Relaxed structures: CdSn3Se4

Films of CdSn3Se4 with (110) faces were cut to different thicknesses. Each has the bulk's composition, and bare surfaces. Indices refer to the conventional cell of the ordered crystal (P4/mmm). On the cubic axes of the simpler crystal in which Cd and Sn aren't told apart, (110) is of the type {100}. The in-plane lattice was held at the bulk's, and all atoms relaxed.

The (110) surface of CdSn3Se4 (P4/mmm), 5.9 Å film, relaxed in r2SCAN:
16
Lattice="11.8198 0 0 0 5.9623 0 0 0 15.943" pbc="T T F"
Se 0 0 6.359
Sn 2.865 0 6.512
Sn 8.955 0 6.512
Sn 5.91 2.981 6.49
Se 2.769 2.981 6.703
Se 9.051 2.981 6.703
Se 5.91 0 6.803
Cd 0 2.981 6.888
Cd 0 0 9.055
Se 5.91 2.981 9.14
Se 2.769 0 9.24
Se 9.051 0 9.24
Sn 2.865 2.981 9.431
Sn 8.955 2.981 9.431
Sn 5.91 0 9.453
Se 0 2.981 9.584

The (110) surface of CdSn3Se4 (P4/mmm), 5.9 Å film, relaxed in PBEsol:
16
Lattice="11.6823 0 0 0 5.8905 0 0 0 15.943" pbc="T T F"
Se 0 0 6.373
Sn 2.841 0 6.593
Sn 8.842 0 6.593
Se 2.745 2.945 6.617
Sn 5.841 2.945 6.564
Se 8.937 2.945 6.617
Se 5.841 0 6.713
Cd 0 2.945 6.892
Cd 0 0 9.051
Se 5.841 2.945 9.23
Se 2.745 0 9.326
Se 8.937 0 9.326
Sn 2.841 2.945 9.35
Sn 8.842 2.945 9.35
Sn 5.841 0 9.379
Se 0 2.945 9.57

The (110) surface of CdSn3Se4 (P4/mmm), 8.8 Å film, relaxed in r2SCAN:
24
Lattice="11.8198 0 0 0 5.9623 0 0 0 18.8859" pbc="T T F"
Se 5.91 0 6.544
Se 2.788 2.981 6.477
Se 9.032 2.981 6.477
Sn 2.909 0 6.555
Sn 8.911 0 6.555
Sn 5.91 2.981 6.577
Se 0 0 6.727
Cd 0 2.981 6.721
Cd 0 0 9.443
Se 2.909 0 9.443
Sn 5.91 0 9.443
Se 8.911 0 9.443
Se 0 2.981 9.443
Sn 2.859 2.981 9.443
Se 5.91 2.981 9.443
Sn 8.961 2.981 9.443
Se 0 0 12.159
Cd 0 2.981 12.165
Sn 2.909 0 12.331
Se 5.91 0 12.342
Sn 8.911 0 12.331
Sn 5.91 2.981 12.309
Se 2.788 2.981 12.409
Se 9.032 2.981 12.409

The (110) surface of CdSn3Se4 (P4/mmm), 8.8 Å film, relaxed in PBEsol:
24
Lattice="11.6823 0 0 0 5.8905 0 0 0 18.8859" pbc="T T F"
Se 5.841 0 6.548
Se 2.785 2.945 6.493
Se 8.897 2.945 6.493
Sn 2.891 0 6.591
Sn 8.791 0 6.591
Sn 5.841 2.945 6.595
Se 0 0 6.742
Cd 0 2.945 6.739
Cd 0 0 9.443
Se 2.872 0 9.443
Sn 5.841 0 9.443
Se 8.81 0 9.443
Se 0 2.945 9.443
Sn 2.844 2.945 9.443
Se 5.841 2.945 9.443
Sn 8.839 2.945 9.443
Se 0 0 12.144
Cd 0 2.945 12.147
Sn 2.891 0 12.295
Se 5.841 0 12.338
Sn 8.791 0 12.295
Sn 5.841 2.945 12.291
Se 2.785 2.945 12.393
Se 8.897 2.945 12.393

The (110) surface of CdSn3Se4 (P4/mmm), 11.8 Å film, relaxed in r2SCAN:
32
Lattice="11.8198 0 0 0 5.9623 0 0 0 21.8289" pbc="T T F"
Sn 5.91 2.981 6.3
Sn 2.831 0 6.377
Sn 8.989 0 6.377
Se 5.91 0 6.537
Se 2.699 2.981 6.522
Se 9.121 2.981 6.522
Se 0 0 6.664
Cd 0 2.981 6.843
Se 5.91 2.981 8.95
Se 2.879 0 9.106
Se 8.941 0 9.106
Sn 5.91 0 9.231
Sn 2.912 2.981 9.277
Sn 8.908 2.981 9.277
Cd 0 0 9.39
Se 0 2.981 9.633
Se 0 0 12.196
Cd 0 2.981 12.438
Sn 2.912 0 12.552
Sn 8.908 0 12.552
Sn 5.91 2.981 12.598
Se 2.879 2.981 12.723
Se 8.941 2.981 12.723
Se 5.91 0 12.879
Cd 0 0 14.985
Se 0 2.981 15.165
Se 2.699 0 15.307
Se 9.121 0 15.307
Se 5.91 2.981 15.292
Sn 5.91 0 15.529
Sn 2.831 2.981 15.452
Sn 8.989 2.981 15.452

The (110) surface of CdSn3Se4 (P4/mmm), 11.8 Å film, relaxed in PBEsol:
32
Lattice="11.6823 0 0 0 5.8905 0 0 0 21.8289" pbc="T T F"
Sn 2.841 0 6.545
Sn 8.841 0 6.545
Se 2.703 2.945 6.539
Sn 5.841 2.945 6.523
Se 8.979 2.945 6.539
Se 5.841 0 6.556
Se 0 0 6.717
Cd 0 2.945 6.883
Se 5.841 2.945 9.222
Se 2.853 0 9.303
Sn 5.841 0 9.302
Se 8.829 0 9.303
Sn 2.87 2.945 9.341
Sn 8.812 2.945 9.341
Cd 0 0 9.408
Se 0 2.945 9.647
Se 0 0 12.182
Cd 0 2.945 12.42
Sn 2.87 0 12.488
Sn 8.812 0 12.488
Se 2.853 2.945 12.526
Sn 5.841 2.945 12.526
Se 8.829 2.945 12.526
Se 5.841 0 12.607
Cd 0 0 14.946
Se 0 2.945 15.112
Se 2.703 0 15.29
Sn 5.841 0 15.306
Se 8.979 0 15.29
Sn 2.841 2.945 15.284
Se 5.841 2.945 15.273
Sn 8.841 2.945 15.284

The (110) surface of CdSn3Se4 (P4/mmm), 14.7 Å film, relaxed in r2SCAN:
40
Lattice="11.8198 0 0 0 5.9623 0 0 0 24.7719" pbc="T T F"
Sn 2.858 0 6.496
Se 5.91 0 6.503
Sn 8.962 0 6.496
Se 2.738 2.981 6.476
Sn 5.91 2.981 6.485
Se 9.082 2.981 6.476
Se 0 0 6.747
Cd 0 2.981 6.828
Se 5.91 2.981 9.245
Se 2.872 0 9.327
Sn 5.91 0 9.293
Se 8.948 0 9.327
Sn 2.883 2.981 9.343
Sn 8.937 2.981 9.343
Cd 0 0 9.491
Se 0 2.981 9.611
Se 0 0 12.386
Sn 2.957 0 12.386
Se 5.91 0 12.386
Sn 8.863 0 12.386
Cd 0 2.981 12.386
Se 2.915 2.981 12.386
Sn 5.91 2.981 12.386
Se 8.905 2.981 12.386
Se 0 2.981 15.161
Cd 0 0 15.281
Se 2.872 0 15.445
Se 8.948 0 15.445
Sn 2.883 2.981 15.429
Sn 8.937 2.981 15.429
Sn 5.91 0 15.479
Se 5.91 2.981 15.527
Cd 0 2.981 17.944
Se 0 0 18.025
Sn 2.858 0 18.275
Se 5.91 0 18.269
Sn 8.962 0 18.275
Se 2.738 2.981 18.296
Sn 5.91 2.981 18.287
Se 9.082 2.981 18.296

The (110) surface of CdSn3Se4 (P4/mmm), 14.7 Å film, relaxed in PBEsol:
40
Lattice="11.6823 0 0 0 5.8905 0 0 0 24.7719" pbc="T T F"
Se 5.841 0 6.54
Se 2.738 2.945 6.514
Se 8.944 2.945 6.514
Sn 2.854 0 6.58
Sn 8.828 0 6.58
Sn 5.841 2.945 6.552
Se 0 0 6.793
Cd 0 2.945 6.881
Se 5.841 2.945 9.322
Se 2.845 0 9.392
Sn 5.841 0 9.356
Se 8.837 0 9.392
Sn 2.86 2.945 9.383
Sn 8.822 2.945 9.383
Cd 0 0 9.516
Se 0 2.945 9.638
Se 0 0 12.386
Sn 2.913 0 12.386
Se 5.841 0 12.386
Sn 8.769 0 12.386
Cd 0 2.945 12.386
Se 2.882 2.945 12.386
Sn 5.841 2.945 12.386
Se 8.8 2.945 12.386
Se 0 2.945 15.134
Cd 0 0 15.256
Se 2.845 0 15.379
Sn 5.841 0 15.416
Se 8.837 0 15.379
Sn 2.86 2.945 15.389
Sn 8.822 2.945 15.389
Se 5.841 2.945 15.45
Cd 0 2.945 17.891
Se 0 0 17.979
Sn 2.854 0 18.192
Se 5.841 0 18.232
Sn 8.828 0 18.192
Sn 5.841 2.945 18.22
Se 2.738 2.945 18.258
Se 8.944 2.945 18.258
